LaP2 (Fm-3m)

This crystal was modelled from NpN2 (Fm-3m) by replacing Np by La, then replacing N by P.

Method
Our DFT code relaxed the cell in r2SCAN, with our DFT code's soft PAW datasets, plane waves to 500 eV, Gaussian smearing of 0.1 eV. That geometry also served for RPA@r2SCAN (VASP). A copy was also relaxed with the hybrid HSE06 (our DFT code) and PBEsol (our DFT code).

Computing times, on virtual CPUs of a shared AMD EPYC server
Method | k-points | One run
r2SCAN (our DFT code) | 11×11×11 | 18 s on 1 CPU
r2SCAN (VASP) | 11×11×11 | not given
PBEsol (our DFT code) | 11×11×11 | 14 s on 1 CPU
rSCAN (VASP) | 11×11×11 | not given
r2SCAN-L (VASP) | 11×11×11 | not given
HSEsol (our DFT code) | 9×9×9 | 27 s on 4 CPUs
HSE06 (our DFT code) | 9×9×9 | 27 s on 4 CPUs
RPA@r2SCAN (VASP) | n/a | not given
One run is the wall time to compute the 3-atom cell from scratch, at fixed geometry with those k-points, plus any analysis of its bands, orbitals and charges, which differs between methods. The RPA's time for a cell covers about twenty starts of its program, on the primitive cell and several k-meshes, which count as one run.

A machine-learned potential finds that this structure, once disturbed, distorts and gains at least 689 meV per atom. The formation energy's elemental references include orthorhombic P. The RPA's numerical error is about 5 meV per atom in a crystal with a clear gap and 15 in one without, or at times three times that, so it doesn't resolve smaller differences. The Fermi velocity is from interpolated bands, which at times puts it 10 to 20% too low. HSE06 tends to make a metal's bands too wide and its moments too large, so a GGA is often nearer to measurement. The density of states is a broadened average over interpolated bands, and can be 20% or more from the value at the Fermi level itself.

Properties
Formation energy (eV/atom): r2SCAN gives −0.378, HSE06 gives −0.226, PBEsol gives −0.314, RPA@r2SCAN gives −0.238
Volume per atom (Å³): r2SCAN gives 26.62, HSE06 gives 26.14, PBEsol gives 25.13
Density of states at E_F (states/eV per atom): r2SCAN gives 1.03, HSE06 gives 0.84, PBEsol gives 0.99
Highest phonon at Γ (cm⁻¹): HSE06 gives 189, PBEsol gives 206
Mean Fermi velocity (10⁵ m/s): r2SCAN gives 5.4, HSE06 gives 6.6, PBEsol gives 5.5

It has no band gap in r2SCAN, and the states at the Fermi level are mainly P p. It has none in HSEsol or HSE06 either.

Stability
At 0 K, r2SCAN finds it unstable against strain.

Structure
The crystal is cubic, Fm-3m (No. 225), with a = 6.836 Å. Its sites are P 8c (1/4, 1/4, 1/4); La 4a (0, 0, 0).